Relaxed structures: MoB4

One point defect at a time was put into MoB4: B vacancy; Mo vacancy; F interstitial. The perfect cell has 25 atoms. Its lattice was held, and the atoms relaxed.

A neutral B vacancy in MoB4 (Immm), 25-atom cell, relaxed in PBE (GPAW):
24
Lattice="0 0 5.7745 -4.4414 2.4895 -2.8873 -5.9218 -4.9791 0" pbc="T T T"
B -5.9 0.98 -1.929
B -7.385 -3.488 -0.967
B -7.426 -1.59 -0.896
B -4.447 -1.6 -0.87
B -4.446 1.472 -0.84
Mo -5.922 -0.019 0.021
Mo -2.947 -0.004 0.017
Mo -5.922 -4.94 0.058
B -7.531 -3.321 0.765
B -4.277 -3.325 0.757
B -7.426 -1.537 0.878
B -4.436 -1.522 0.916
B -4.449 1.587 0.923
B -5.91 -0.964 2.005
B -2.97 -0.926 2.033
B -5.895 0.933 2.042
B -2.968 0.966 2.004
Mo -7.413 -2.495 2.848
Mo -4.436 -2.493 2.861
B -5.927 -4.054 3.819
B -5.91 -0.951 3.788
B -2.991 -0.984 3.814
B -2.962 0.941 3.787
B -4.461 -3.482 4.813

A neutral Mo vacancy in MoB4 (Immm), 25-atom cell, relaxed in PBE (GPAW):
{"group": "C2/m", "cell": {"a": 10.183, "b": 5.775, "c": 7.737, "beta": 110.67}, "sites": [["B", "8j", 0.0242, 0.1515, 0.2785], ["B", "8j", 0.0734, 0.3374, 0.1088], ["B", "8j", 0.1249, 0.3454, 0.6881], ["B", "8j", 0.1751, 0.1542, 0.5138], ["B", "8j", 0.2195, 0.1536, 0.0835], ["Mo", "4i", 0.0963, 0.5, 0.3911], ["Mo", "4i", 0.2084, 0, 0.7993]]}

A neutral F interstitial in MoB4 (Immm), 25-atom cell, relaxed in PBE (GPAW):
26
Lattice="0 0 5.7745 -4.4414 2.4895 -2.8873 -5.9218 -4.9791 0" pbc="T T T"
B -5.87 0.857 -2.119
B -7.336 -3.355 -0.854
B -7.42 -1.534 -0.893
B -4.359 1.569 -0.892
B -4.88 -2.026 -0.456
Mo -5.896 -0.027 -0.022
Mo -2.844 0.058 -0.022
B -4.458 -3.342 0.821
B -7.365 -3.486 0.928
B -7.401 -1.535 0.885
B -4.385 1.51 0.875
B -4.414 -1.427 1.048
B -2.806 -1.04 1.808
B -5.895 -4.009 1.941
B -5.841 1.027 1.895
B -5.916 -0.858 2.057
B -2.847 0.828 2.071
Mo -4.481 -2.573 2.889
Mo -7.353 -2.463 2.87
Mo -4.413 2.457 2.87
B -2.517 -0.568 3.472
B -5.887 -4.115 3.712
B -6.075 -0.983 3.8
B -2.816 1.163 3.86
F -3.854 -0.881 3.966
B -4.433 -3.571 4.803
